Relaxed structures: CrMoN2

Biaxial strain was applied to CrMoN2 in the (0001) plane. Positive strain is tensile. The atoms and the rest of the lattice relaxed, so that the only stress is the imposed one.

CrMoN2 (P-3m1), -1.2% biaxial strain in the (0001) plane, relaxed in PBE (VASP) (doubtful):
{"group": "P-3m1", "cell": {"a": 2.763, "c": 5.433}, "sites": [["Cr", "1a", 0, 0, 0], ["Mo", "1b", 0, 0, 0.5], ["N", "2d", "1/3", "2/3", 0.7683]]}

CrMoN2 (P-3m1), +1.2% biaxial strain in the (0001) plane, relaxed in PBE (VASP) (doubtful):
{"group": "P-3m1", "cell": {"a": 2.83, "c": 5.365}, "sites": [["Cr", "1a", 0, 0, 0], ["Mo", "1b", 0, 0, 0.5], ["N", "2d", "1/3", "2/3", 0.7678]]}

CrMoN2 (P-3m1), +2.4% biaxial strain in the (0001) plane, relaxed in PBE (VASP) (doubtful):
{"group": "P-3m1", "cell": {"a": 2.864, "c": 5.331}, "sites": [["Cr", "1a", 0, 0, 0], ["Mo", "1b", 0, 0, 0.5], ["N", "2d", "1/3", "2/3", 0.7675]]}

CrMoN2 (P-3m1), +2.4% biaxial strain in the (0001) plane, other dimensions held, relaxed in PBE (VASP) (doubtful):
{"group": "P-3m1", "cell": {"a": 2.864, "c": 5.399}, "sites": [["Cr", "1a", 0, 0, 0], ["Mo", "1b", 0, 0, 0.5], ["N", "2d", "1/3", "2/3", 0.7671]]}
